Trigonal Pb2CdSe3 from first principles

This crystal was derived from Pb2CdTe3 (P-3m1; itself made from PbTe by substitution) by replacing Te by Se.

PBE: plane-wave DFT (VASP), gave the structure
HSE06@PBE: hybrid DFT (GPAW), at the PBE geometry
MACE-MPA-0: machine-learned potential, relaxed for itself
r2SCAN: meta-GGA DFT (VASP), relaxed for itself

Computing times, on virtual CPUs of a shared server
Method | k-points | One run
PBE (VASP) | 7×7×3 | not given
r2SCAN (VASP) | 7×7×3 | not given
HSE06@PBE (GPAW) | 4×4×1 | 30 s on 2 CPUs
MACE-MPA-0 | n/a | under 1 s on 1 CPU
One run is the wall time to compute the 6-atom cell from scratch, at fixed geometry with those k-points, plus any analysis of its bands, orbitals and charges, which differs between methods.

Spin-orbit coupling is left out of the properties listed below, though the crystal holds Pb.

{"space_group": "P-3m1 (No. 164)", "abc_angstrom": [4.289, 4.289, 10.467], "angles": [90, 90, 120], "sites": [["Cd", "1b", 0, 0, 0.5], ["Se", "1a", 0, 0, 0], ["Se", "2d", 0.3333, 0.6667, 0.3539], ["Pb", "2d", 0.6667, 0.3333, 0.1752]]}

Cd has 6 Se at 2.91 Å; Pb has 6 Se at 3.08 to 3.10 Å.

Property | PBE | HSE06@PBE | MACE-MPA-0 | r2SCAN
Band gap (eV) | 0.54 | 0.98 | n/a | 0.74
Formation energy (eV/atom) | −0.532 | n/a | −0.539 | n/a
Volume per atom (Å³) | 27.79 | n/a | 27.77 | 27.21
Bulk modulus (GPa) | 51 | n/a | 48 | 57
Harmonic-mean hole mass (m_e) | 0.38 | n/a | n/a | n/a
Shear modulus (GPa) | 20 | n/a | 18 | 23
Debye temperature from elasticity (K) | 179 | n/a | 170 | 191
Highest TO phonon at Γ (cm⁻¹) | 147 | n/a | 163 | n/a

In PBE the gap is nearly direct; the valence edge is mainly Se p and Pb s; the conduction edge is mainly Pb p and Cd s.

At 0 K, PBE finds no imaginary vibration at the zone centre.